Relaxed structures: YMnCrSi2

In YMnCrSi2, one Y atom in 5 was replaced by La or Lu. All runs used one cell of 25 atoms, in which the atoms and the lattice relaxed.

YMnCrSi2 (I-4m2), spin-polarized, relaxed in PBEsol:
{"group": "I-4m2", "cell": {"a": 3.867, "c": 10.364}, "sites": [["Cr", "2c", 0, 0.5, 0.25], ["Mn", "2d", 0, 0.5, 0.75], ["Si", "4e", 0, 0, 0.3831], ["Y", "2a", 0, 0, 0]]}

YMnCrSi2 (I-4m2), spin-polarized, relaxed in HSE03:
{"group": "I-4m2", "cell": {"a": 4.057, "c": 10.666}, "sites": [["Cr", "2c", 0, 0.5, 0.25], ["Mn", "2d", 0, 0.5, 0.75], ["Si", "4e", 0, 0, 0.3899], ["Y", "2a", 0, 0, 0]]}

La substituting for Y in YMnCrSi2 (I-4m2), 1 in 5, spin-polarized, relaxed in PBEsol:
{"group": "I-4", "cell": {"a": 8.746, "c": 10.366}, "sites": [["Cr", "2c", 0, 0.5, 0.25], ["Cr", "8g", 0.1009, 0.7995, 0.7502], ["La", "2a", 0, 0, 0], ["Mn", "2d", 0, 0.5, 0.75], ["Mn", "8g", 0.1005, 0.799, 0.2501], ["Si", "4e", 0, 0, 0.3818], ["Si", "8g", 0.0999, 0.3029, 0.8819], ["Si", "8g", 0.1, 0.3032, 0.1177], ["Y", "8g", 0.1009, 0.2989, 0.5001]]}

La substituting for Y in YMnCrSi2 (I-4m2), 1 in 5, spin-polarized, relaxed in HSE06:
{"group": "I-4", "cell": {"a": 9.155, "c": 10.664}, "sites": [["Cr", "2c", 0, 0.5, 0.25], ["Cr", "8g", 0.0999, 0.7996, 0.7505], ["La", "2a", 0, 0, 0], ["Mn", "2d", 0, 0.5, 0.75], ["Mn", "8g", 0.1001, 0.7992, 0.2498], ["Si", "4e", 0, 0, 0.3892], ["Si", "8g", 0.1009, 0.3033, 0.1105], ["Si", "8g", 0.1011, 0.3031, 0.8894], ["Y", "8g", 0.1006, 0.2994, 0.4999]]}

La substituting for Y in YMnCrSi2 (I-4m2), 1 in 5, spin-polarized, relaxed in HSE03:
{"group": "I-4", "cell": {"a": 9.154, "c": 10.671}, "sites": [["Cr", "2c", 0, 0.5, 0.25], ["Cr", "8g", 0.0999, 0.7996, 0.7505], ["La", "2a", 0, 0, 0], ["Mn", "2d", 0, 0.5, 0.75], ["Mn", "8g", 0.1001, 0.7992, 0.2498], ["Si", "4e", 0, 0, 0.3892], ["Si", "8g", 0.1009, 0.3033, 0.1106], ["Si", "8g", 0.1011, 0.3031, 0.8894], ["Y", "8g", 0.1006, 0.2994, 0.4999]]}

Lu substituting for Y in YMnCrSi2 (I-4m2), 1 in 5, spin-polarized, relaxed in PBEsol:
{"group": "I-4", "cell": {"a": 8.615, "c": 10.355}, "sites": [["Cr", "2c", 0, 0.5, 0.25], ["Cr", "8g", 0.0996, 0.8003, 0.7502], ["Lu", "2a", 0, 0, 0], ["Mn", "2d", 0, 0.5, 0.75], ["Mn", "8g", 0.0996, 0.8004, 0.2498], ["Si", "4e", 0, 0, 0.3835], ["Si", "8g", 0.1, 0.299, 0.1166], ["Si", "8g", 0.1001, 0.2989, 0.8835], ["Y", "8g", 0.0996, 0.3004, 0.5]]}

Lu substituting for Y in YMnCrSi2 (I-4m2), 1 in 5, spin-polarized, relaxed in HSE06:
{"group": "I-4", "cell": {"a": 9.051, "c": 10.651}, "sites": [["Cr", "2c", 0, 0.5, 0.25], ["Cr", "8g", 0.1, 0.8003, 0.75], ["Lu", "2a", 0, 0, 0], ["Mn", "2d", 0, 0.5, 0.75], ["Mn", "8g", 0.0999, 0.8003, 0.25], ["Si", "4e", 0, 0, 0.3902], ["Si", "8g", 0.0997, 0.2991, 0.89], ["Si", "8g", 0.0997, 0.299, 0.1099], ["Y", "8g", 0.0997, 0.3, 0.5]]}

Lu substituting for Y in YMnCrSi2 (I-4m2), 1 in 5, spin-polarized, relaxed in HSE03:
{"group": "I-4", "cell": {"a": 9.049, "c": 10.66}, "sites": [["Cr", "2c", 0, 0.5, 0.25], ["Cr", "8g", 0.1, 0.8003, 0.75], ["Lu", "2a", 0, 0, 0], ["Mn", "2d", 0, 0.5, 0.75], ["Mn", "8g", 0.0999, 0.8003, 0.25], ["Si", "4e", 0, 0, 0.3902], ["Si", "8g", 0.0997, 0.2991, 0.89], ["Si", "8g", 0.0998, 0.299, 0.1099], ["Y", "8g", 0.0997, 0.3, 0.5]]}
